Monoclinic PdNi2SnIn6 from first principles

This crystal was derived from PdNi2AgIn6 (Pm; itself made from Ni2In3 by substitution) by replacing Ag by Sn.

Method
We optimised the atoms and lattice with plane-wave r2SCAN in VASP, keeping the symmetry. For comparison we relaxed it with PBEsol (VASP) and the machine-learned potential SevenNet-0.

Computing times, on virtual CPUs of a shared Intel Xeon server
Method | k-points | One run
r2SCAN (VASP) | 6×7×4 | 3.2 min on 12 CPUs
PBEsol (VASP) | 6×7×4 | 1.9 min on 6 CPUs
SevenNet-0 | n/a | under 1 s on 1 CPU
One run is the wall time to compute the 10-atom cell from scratch, at fixed geometry with those k-points, plus any analysis of its bands, orbitals and charges, which differs between methods.

An atom moved by 1.4 Å as the cell relaxed, so its bonds may not be those that it was built with. The cell's proportions changed by 38% as it relaxed. The properties listed below are for a state with no moment on Ni. The density of states is a broadened average over interpolated bands, and can be 20% or more from the value at the Fermi level itself.

Structure
The crystal is monoclinic, Pm (No. 6), with a = 6.462 Å, b = 4.000 Å, c = 8.260 Å, β = 98.2°. Its sites are Ni 1b (0.947, 1/2, 0.766), 1b (0.935, 1/2, 0.155); Pd 1a (0.365, 0, 0.409); Sn 1a (0.721, 0, 0.632); In 1a (0.269, 0, 0.725), 1b (0.607, 1/2, 0.915), 1a (0.020, 0, 0.985), 1b (0.346, 1/2, 0.182), 1a (0.728, 0, 0.262), 1b (0.062, 1/2, 0.469).

Stability
At 0 K, SevenNet-0 finds a vibration that is very soft or unstable.

Properties
Property | Method and value
Formation energy (eV/atom) | r2SCAN gives −0.135, PBEsol gives −0.126, SevenNet-0 gives −0.169
Volume per atom (Å³) | r2SCAN gives 21.13, PBEsol gives 20.62, SevenNet-0 gives 21.50
Bulk modulus (GPa) | SevenNet-0 gives 59
Density of states at E_F (states/eV per atom) | r2SCAN gives 0.38, PBEsol gives 0.39

It has no band gap in r2SCAN, and the states at the Fermi level are mainly Ni d and In p.